Fe2GeO5 (Cmcm)

The starting structure is a calculated one from the Open Quantum Materials Database.

How was it computed?
Structure relaxed by r2SCAN in our DFT code. Also run on that structure: the hybrid HSE06 (our DFT code). Relaxed separately: PBEsol (our DFT code).

Computing times, on virtual CPUs of a shared AMD EPYC server
Method | k-points | One run
r2SCAN (our DFT code) | 9×9×4 | 1.9 min on 2 CPUs
r2SCAN (VASP) | 9×9×4 | not given
PBEsol (our DFT code) | 9×9×4 | 2.4 min on 1 CPU
HSE06 (our DFT code) | 9×9×4 | 63 s on 16 CPUs
HSE12 (our DFT code) | 5×5×2 | 54 s on 4 CPUs
HSE06 (VASP) | 5×5×2 | not given
PBEsol+DMFT (w2dynamics) | 10×10×4 | not given
One run is the wall time to compute the 16-atom cell from scratch, at fixed geometry with those k-points, plus any analysis of its bands, orbitals and charges, which differs between methods. DMFT's k-points and times are for primitive cells, which can have fewer atoms, and one run covers its bands and all the iterations of its loop.

Bulk Fe2GeO5 was computed with parallel spins. At its relaxed geometry under PBEsol, the lower of two antiparallel starts ends within 15 meV per magnetic atom, so the true order is left open. That test may not hold for r2SCAN, which finds much larger moments.

What does the calculation predict?
Property | Method and value
Band gap (eV) | r2SCAN gives 0.67, HSE06 gives 2.52, PBEsol gives 0.00
Formation energy (eV/atom) | r2SCAN gives −1.634, PBEsol gives −1.329
Spin moment per atom (μB) | r2SCAN gives 1.25, HSE06 gives 1.25, PBEsol gives 0.97
Volume per atom (Å³) | r2SCAN gives 11.12, PBEsol gives 10.81

In r2SCAN the valence edge is mainly O p and Fe d; the conduction edge is mainly Fe d. The hybrid HSE12 in our DFT code disagrees on the band gap, giving 3.31 eV. Dynamical mean-field theory (PBEsol+DMFT in w2dynamics; U = 7.2 eV and J = 0.82 eV on Fe d; a static U of 8 eV on O p) describes the paramagnet at 600 K. Such results depend on U and J, and a gap is typically 0.6 eV off. The paramagnet is an insulator, whose states are 41% Fe d just below the gap and 91% just above. It has a gap of about 4.1 eV and unscreened d moments of up to 4.7 μB.

What is known of its stability?
At 0 K, PBEsol finds no imaginary vibration at the zone centre.

Where are the atoms?
The crystal is orthorhombic (Cmcm). Its primitive cell in extended XYZ format, in Å:
16
Lattice="1.8615 -4.9265 0 1.8615 4.9265 0 0 0 9.703" pbc="T T T"
O 1.862 -2.296 2.426
O 1.862 2.296 7.277
O 1.862 -4.416 5.989
O 1.862 4.416 3.714
O 1.862 4.416 1.137
O 1.862 -4.416 8.566
O 1.862 -1.911 5.761
O 1.862 1.911 3.942
O 1.862 1.911 0.91
O 1.862 -1.911 8.793
Fe 1.862 -3.59 0.65
Fe 1.862 3.59 9.053
Fe 1.862 3.59 5.501
Fe 1.862 -3.59 4.202
Ge 1.862 3.12 2.426
Ge 1.862 -3.12 7.277